Relaxed structures: In5Al2Sb7

In In5Al2Sb7, one Al atom in 6 (site 1 of 2) was replaced by B, Ga or Hg. All runs used one cell of 42 atoms, in which the atoms and the lattice relaxed.

In5Al2Sb7 (Cm), relaxed in r2SCAN:
{"group": "Cm", "cell": {"a": 7.892, "b": 4.555, "c": 26.193, "beta": 95.76}, "sites": [["Al", "2a", 0.1432, 0, 0.4293], ["Al", "2a", 0.2854, 0, 0.856], ["In", "2a", 0.0722, 0.5, 0.7164], ["In", "2a", 0.2143, 0.5, 0.143], ["In", "2a", 0.3566, 0.5, 0.5699], ["In", "2a", 0.4299, 0, 0.2897], ["In", "2a", 0.4989, 0.5, 0.9966], ["Sb", "2a", 0.0349, 0, 0.105], ["Sb", "2a", 0.1085, 0.5, 0.8255], ["Sb", "2a", 0.1772, 0, 0.5317], ["Sb", "2a", 0.2505, 0.5, 0.2515], ["Sb", "2a", 0.3195, 0, 0.9584], ["Sb", "2a", 0.3927, 0.5, 0.6783], ["Sb", "2a", 0.4663, 0, 0.3987]]}

In5Al2Sb7 (Cm), relaxed in PBEsol:
{"group": "Cm", "cell": {"a": 7.855, "b": 4.533, "c": 26.047, "beta": 95.76}, "sites": [["Al", "2a", 0.1432, 0, 0.4291], ["Al", "2a", 0.2853, 0, 0.8558], ["In", "2a", 0.0722, 0.5, 0.7164], ["In", "2a", 0.2143, 0.5, 0.143], ["In", "2a", 0.3566, 0.5, 0.5699], ["In", "2a", 0.4299, 0, 0.2897], ["In", "2a", 0.4989, 0.5, 0.9966], ["Sb", "2a", 0.0349, 0, 0.105], ["Sb", "2a", 0.1085, 0.5, 0.8255], ["Sb", "2a", 0.1771, 0, 0.5318], ["Sb", "2a", 0.2504, 0.5, 0.2515], ["Sb", "2a", 0.3195, 0, 0.9585], ["Sb", "2a", 0.3927, 0.5, 0.6783], ["Sb", "2a", 0.4663, 0, 0.3988]]}

In5Al2Sb7 (Cm), relaxed in r2SCAN+D3(BJ):
{"group": "Cm", "cell": {"a": 7.851, "b": 4.531, "c": 26.062, "beta": 95.75}, "sites": [["Al", "2a", 0.1431, 0, 0.4292], ["Al", "2a", 0.2853, 0, 0.8559], ["In", "2a", 0.0722, 0.5, 0.7165], ["In", "2a", 0.2143, 0.5, 0.143], ["In", "2a", 0.3566, 0.5, 0.5699], ["In", "2a", 0.4299, 0, 0.2898], ["In", "2a", 0.4989, 0.5, 0.9966], ["Sb", "2a", 0.0349, 0, 0.105], ["Sb", "2a", 0.1085, 0.5, 0.8255], ["Sb", "2a", 0.1771, 0, 0.5317], ["Sb", "2a", 0.2505, 0.5, 0.2515], ["Sb", "2a", 0.3195, 0, 0.9583], ["Sb", "2a", 0.3928, 0.5, 0.6783], ["Sb", "2a", 0.4663, 0, 0.3988]]}

B substituting for Al (site 1 of 2) in In5Al2Sb7 (Cm), 1 in 6, relaxed in r2SCAN:
42
Lattice="6.7903 3.9192 0.0002 -6.7913 3.921 -0.0004 -2.2625 1.3063 25.9119" pbc="T T T"
In -2.267 3.922 0.046
In -6.789 3.922 0.084
In 2.263 3.917 0.085
Sb -2.264 1.314 1.081
Sb -4.521 5.224 1.093
Sb -0.007 5.223 1.081
Al -2.264 1.31 3.746
Al -0.004 5.225 3.746
Al -4.525 5.226 3.762
Sb -0.003 2.615 4.561
Sb -2.259 6.539 4.56
Sb 2.261 6.526 4.561
In -0.013 2.62 7.399
In -2.251 6.542 7.399
In 2.262 6.517 7.399
Sb -6.77 3.933 8.41
Sb -2.284 3.932 8.408
Sb 2.264 3.896 8.411
In -2.314 3.949 11.232
In 2.263 3.861 11.234
In -6.74 3.95 11.233
Sb -2.263 1.307 12.132
Sb 0 5.226 12.132
Sb -4.527 5.227 12.436
Al -2.264 1.307 14.772
B -4.528 5.227 14.764
Al -0.001 5.227 14.772
Sb 0.236 2.477 15.473
Sb -4.527 2.886 15.473
Sb -2.5 6.398 15.473
In 0.053 2.583 18.315
In -4.527 2.674 18.314
In -2.316 6.503 18.314
Sb -2.225 3.898 19.33
Sb 2.265 3.963 19.33
Sb -0.038 7.817 19.33
In -2.249 3.912 22.154
In 2.265 3.936 22.155
In -0.014 7.83 22.154
Sb -4.527 5.227 23.131
Sb -2.261 1.306 23.178
Sb 0.001 5.225 23.178

B substituting for Al (site 1 of 2) in In5Al2Sb7 (Cm), 1 in 6, relaxed in PBEsol:
42
Lattice="6.7544 3.8946 0.0005 -6.7588 3.9022 -0.0011 -2.2499 1.299 25.8053" pbc="T T T"
In -2.258 3.902 0.033
In -6.757 3.904 0.082
In 2.249 3.895 0.083
Sb -2.252 1.31 1.074
Sb -4.498 5.195 1.088
Sb -0.011 5.193 1.074
Al -2.253 1.305 3.734
Al -0.007 5.196 3.734
Al -4.504 5.198 3.752
Sb -0.003 2.6 4.545
Sb -2.249 6.504 4.545
Sb 2.247 6.487 4.545
In -0.015 2.607 7.372
In -2.241 6.508 7.371
In 2.248 6.478 7.372
Sb -6.735 3.914 8.384
Sb -2.274 3.911 8.382
Sb 2.252 3.871 8.385
In 2.25 3.838 11.195
In -6.708 3.931 11.194
In -2.305 3.929 11.193
Sb -2.251 1.3 12.098
Sb -0.001 5.196 12.098
Sb -4.505 5.199 12.398
Al -2.252 1.301 14.738
B -4.507 5.2 14.712
Al -0.003 5.197 14.738
Sb 0.251 2.453 15.398
Sb -4.505 2.89 15.397
Sb -2.505 6.354 15.397
In 0.058 2.565 18.218
In -4.504 2.667 18.217
In -2.312 6.465 18.217
Sb -2.208 3.873 19.243
Sb 2.254 3.945 19.244
Sb -0.044 7.769 19.243
In -2.236 3.889 22.049
In 2.253 3.917 22.05
In -0.02 7.785 22.049
Sb -4.504 5.199 23.025
Sb -2.247 1.299 23.084
Sb 0.001 5.194 23.084

B substituting for Al (site 1 of 2) in In5Al2Sb7 (Cm), 1 in 6, relaxed in r2SCAN+D3(BJ):
42
Lattice="6.7536 3.8979 0.0002 -6.7547 3.8998 -0.0005 -2.2501 1.2991 25.7873" pbc="T T T"
In -2.255 3.901 0.043
In -6.753 3.901 0.085
In 2.25 3.896 0.085
Sb -2.252 1.308 1.078
Sb -4.496 5.195 1.091
Sb -0.008 5.195 1.078
Al -2.251 1.304 3.731
Al -4.5 5.197 3.748
Al -0.004 5.197 3.731
Sb -0.003 2.601 4.538
Sb -2.246 6.504 4.537
Sb 2.249 6.49 4.538
In -0.013 2.607 7.362
In -2.238 6.508 7.362
In 2.25 6.481 7.362
Sb -6.733 3.912 8.371
Sb -2.273 3.911 8.368
Sb 2.251 3.874 8.371
In 2.251 3.839 11.179
In -6.703 3.929 11.179
In -2.302 3.928 11.177
Sb -2.251 1.3 12.076
Sb 0 5.198 12.076
Sb -4.502 5.198 12.376
Al -2.251 1.3 14.706
B -4.503 5.199 14.695
Al -0.001 5.198 14.706
Sb 0.234 2.464 15.397
Sb -4.503 2.87 15.396
Sb -2.486 6.363 15.396
In 0.052 2.569 18.223
In -4.502 2.659 18.222
In -2.303 6.468 18.222
Sb -2.213 3.877 19.237
Sb 2.253 3.942 19.237
Sb -0.038 7.774 19.237
In -2.236 3.89 22.046
In 2.253 3.916 22.046
In -0.015 7.787 22.046
Sb -4.503 5.199 23.018
Sb -2.248 1.299 23.069
Sb 0.001 5.196 23.069

Ga substituting for Al (site 1 of 2) in In5Al2Sb7 (Cm), 1 in 6, relaxed in r2SCAN:
42
Lattice="6.8323 3.9431 0.0003 -6.8336 3.9454 -0.0007 -2.276 1.314 26.0592" pbc="T T T"
In -6.834 3.946 0.088
In -2.279 3.945 0.088
In 2.277 3.944 0.088
Sb -2.278 1.315 1.084
Sb -4.556 5.26 1.084
Sb -0.001 5.259 1.084
Al -2.278 1.315 3.752
Al -4.556 5.26 3.752
Al -0.001 5.259 3.752
Sb -4.555 2.63 4.549
Sb 0 2.629 4.549
Sb -2.278 6.574 4.549
In -4.556 2.63 7.391
In 0 2.63 7.392
In -2.278 6.574 7.391
Sb -6.832 3.945 8.385
Sb -2.278 3.945 8.385
Sb 2.278 3.943 8.386
In -6.833 3.945 11.211
In -2.277 3.944 11.211
In 2.278 3.944 11.211
Sb -2.277 1.314 12.203
Sb -4.555 5.259 12.205
Sb 0 5.258 12.203
Al -2.277 1.315 14.87
Ga -4.556 5.259 14.865
Al 0 5.259 14.87
Sb -4.555 2.639 15.668
Sb 0.008 2.625 15.668
Sb -2.286 6.569 15.668
In -4.555 2.633 18.509
In 0.004 2.627 18.509
In -2.28 6.572 18.509
Sb -2.275 3.943 19.504
Sb 2.279 3.945 19.504
Sb -0.001 7.887 19.504
In -6.832 3.944 22.331
In -2.276 3.944 22.331
In 2.279 3.943 22.332
Sb -2.276 1.314 23.323
Sb -4.554 5.259 23.321
Sb 0.001 5.258 23.323

Ga substituting for Al (site 1 of 2) in In5Al2Sb7 (Cm), 1 in 6, relaxed in PBEsol:
42
Lattice="6.8025 3.9226 0.0005 -6.8067 3.9298 -0.001 -2.2662 1.3084 25.9648" pbc="T T T"
In -6.807 3.93 0.087
In -2.271 3.928 0.086
In 2.265 3.925 0.088
Sb -2.268 1.31 1.08
Sb -4.538 5.237 1.08
Sb -0.002 5.234 1.08
Al -2.269 1.31 3.744
Al -4.539 5.238 3.744
Al -0.003 5.235 3.744
Sb -4.537 2.619 4.533
Sb -0.001 2.617 4.534
Sb -2.271 6.544 4.533
In -4.538 2.619 7.362
In -0.002 2.618 7.362
In -2.271 6.545 7.362
Sb -6.804 3.929 8.356
Sb -2.269 3.927 8.356
Sb 2.268 3.923 8.357
In -6.806 3.929 11.168
In -2.269 3.927 11.169
In 2.267 3.925 11.169
Sb -2.267 1.309 12.162
Sb -4.537 5.236 12.162
Sb 0 5.234 12.162
Al -2.269 1.31 14.825
Ga -4.539 5.237 14.815
Al -0.003 5.235 14.825
Sb -4.536 2.631 15.609
Sb 0.01 2.611 15.609
Sb -2.28 6.538 15.609
In -4.536 2.622 18.433
In 0.002 2.615 18.433
In -2.272 6.543 18.433
Sb -2.265 3.925 19.433
Sb 2.27 3.924 19.434
Sb -0.002 7.85 19.433
In -6.805 3.929 22.245
In -2.269 3.926 22.245
In 2.268 3.924 22.246
Sb -2.265 1.308 23.24
Sb -4.536 5.235 23.239
Sb 0.001 5.233 23.24

Ga substituting for Al (site 1 of 2) in In5Al2Sb7 (Cm), 1 in 6, relaxed in r2SCAN+D3(BJ):
42
Lattice="6.7962 3.9217 0.0006 -6.7981 3.9249 -0.0011 -2.2628 1.3064 25.928" pbc="T T T"
In -6.798 3.925 0.087
In -2.267 3.924 0.087
In 2.265 3.923 0.088
Sb -2.266 1.308 1.08
Sb -4.532 5.232 1.08
Sb -0.001 5.231 1.08
Al -2.266 1.308 3.736
Al -4.532 5.232 3.736
Al -0.001 5.231 3.736
Sb -4.531 2.616 4.525
Sb 0 2.615 4.525
Sb -2.266 6.539 4.525
In -4.532 2.616 7.352
In -0.001 2.615 7.353
In -2.266 6.539 7.352
Sb -6.796 3.925 8.343
Sb -2.266 3.924 8.343
Sb 2.266 3.921 8.344
In -6.797 3.924 11.153
In -2.265 3.923 11.154
In 2.266 3.922 11.155
Sb -2.264 1.307 12.144
Sb -4.53 5.231 12.145
Sb 0.001 5.23 12.144
Al -2.265 1.308 14.798
Ga -4.531 5.231 14.792
Al 0 5.23 14.798
Sb -4.53 2.625 15.587
Sb 0.009 2.61 15.587
Sb -2.274 6.534 15.587
In -4.53 2.619 18.413
In 0.004 2.613 18.413
In -2.268 6.536 18.413
Sb -2.262 3.921 19.405
Sb 2.268 3.923 19.405
Sb -0.001 7.844 19.405
In -6.796 3.923 22.217
In -2.264 3.922 22.217
In 2.267 3.921 22.218
Sb -2.263 1.306 23.206
Sb -4.529 5.23 23.204
Sb 0.002 5.229 23.206

Hg substituting for Al (site 1 of 2) in In5Al2Sb7 (Cm), 1 in 6, relaxed in r2SCAN:
42
Lattice="6.849 3.9518 0.011 -6.8511 3.9555 -0.022 -2.2211 1.2823 26.0705" pbc="T T T"
In -2.278 3.951 0.088
In 2.286 3.952 0.079
In 0.001 7.904 0.068
Sb -4.569 5.274 1.052
Sb 0.004 5.272 1.07
Sb 4.568 5.265 1.081
Al -4.56 5.268 3.725
Al 0.009 5.268 3.743
Al 4.574 5.263 3.754
Sb -4.559 2.637 4.523
Sb 0.007 2.631 4.534
Sb -2.28 6.583 4.523
In -4.551 2.639 7.372
In 0.02 2.624 7.385
In -2.279 6.575 7.372
Sb -2.265 3.943 8.367
Sb 2.294 3.958 8.366
Sb 0 7.894 8.355
In -6.821 3.945 11.183
In -2.26 3.94 11.211
In 2.306 3.933 11.205
Sb -4.549 5.262 12.14
Sb 0.025 5.261 12.213
Sb 4.587 5.253 12.224
Al 4.602 5.246 14.922
Al 0.038 5.252 14.911
Hg -4.524 5.248 14.967
Sb -0.051 2.665 15.69
Sb 2.318 6.47 15.7
Sb -2.164 6.618 15.689
In 0.031 2.618 18.508
In 2.332 6.53 18.515
In -2.209 6.576 18.504
Sb -6.782 3.94 19.507
Sb -2.254 3.936 19.512
Sb 2.331 3.901 19.529
In -6.784 3.927 22.327
In -2.229 3.922 22.335
In 2.341 3.909 22.349
Sb -4.509 5.238 23.337
Sb 0.056 5.24 23.324
Sb 4.622 5.237 23.335

Hg substituting for Al (site 1 of 2) in In5Al2Sb7 (Cm), 1 in 6, relaxed in PBEsol:
42
Lattice="6.8125 3.931 0.012 -6.8144 3.9343 -0.024 -2.2029 1.2718 25.9156" pbc="T T T"
In -2.266 3.929 0.087
In 2.275 3.931 0.076
In 0.001 7.862 0.064
Sb -4.546 5.246 1.041
Sb 0.004 5.244 1.061
Sb 4.543 5.237 1.073
Al -4.535 5.24 3.705
Al 0.01 5.239 3.726
Al 4.551 5.234 3.738
Sb -4.533 2.622 4.496
Sb 0.008 2.617 4.509
Sb -2.267 6.547 4.496
In -4.524 2.624 7.327
In 0.022 2.609 7.342
In -2.264 6.538 7.327
Sb -2.251 3.921 8.319
Sb 2.284 3.936 8.318
Sb 0.002 7.852 8.306
In -6.781 3.921 11.116
In -2.245 3.917 11.144
In 2.298 3.91 11.14
Sb -4.521 5.232 12.075
Sb 0.028 5.231 12.141
Sb 4.566 5.223 12.153
Al 0.041 5.222 14.83
Al 4.581 5.216 14.842
Hg -4.498 5.218 14.871
Sb -0.035 2.642 15.592
Sb 2.31 6.448 15.603
Sb -2.161 6.573 15.591
In 0.034 2.602 18.395
In -2.192 6.539 18.392
In 2.324 6.492 18.404
Sb -6.741 3.917 19.387
Sb -2.238 3.914 19.393
Sb 2.322 3.877 19.411
In -6.741 3.903 22.191
In -2.212 3.899 22.199
In 2.334 3.884 22.215
Sb -4.479 5.207 23.197
Sb 0.061 5.209 23.183
Sb 4.602 5.206 23.195

Hg substituting for Al (site 1 of 2) in In5Al2Sb7 (Cm), 1 in 6, relaxed in r2SCAN+D3(BJ):
42
Lattice="6.8125 3.9311 0.0047 -6.8143 3.9342 -0.0094 -2.2446 1.2959 25.9394" pbc="T T T"
In -2.269 3.931 0.095
In 2.272 3.932 0.079
In -0.001 7.864 0.074
Sb -4.546 5.246 1.06
Sb 0.003 5.245 1.07
Sb 4.542 5.238 1.075
Al -4.542 5.244 3.72
Al 0.003 5.243 3.731
Al 4.543 5.239 3.736
Sb -4.54 2.625 4.507
Sb 0.002 2.62 4.512
Sb -2.273 6.551 4.507
In -4.538 2.631 7.341
In 0.01 2.616 7.346
In -2.277 6.547 7.341
Sb -2.26 3.927 8.327
Sb 2.273 3.941 8.325
Sb -0.008 7.858 8.32
In -6.801 3.932 11.14
In 2.279 3.922 11.15
In -2.266 3.93 11.154
Sb -4.537 5.241 12.093
Sb 0.009 5.24 12.154
Sb 4.55 5.235 12.159
Al 0.016 5.236 14.838
Al 4.556 5.232 14.843
Hg -4.526 5.234 14.907
Sb -0.071 2.662 15.611
Sb 2.286 6.447 15.616
Sb -2.172 6.594 15.611
In 0.001 2.621 18.413
In 2.293 6.512 18.417
In -2.225 6.555 18.412
Sb -6.771 3.933 19.416
Sb -2.267 3.931 19.418
Sb 2.293 3.895 19.425
In -6.779 3.924 22.221
In -2.25 3.921 22.225
In 2.297 3.907 22.231
Sb -4.515 5.228 23.228
Sb 0.026 5.229 23.208
Sb 4.568 5.226 23.212
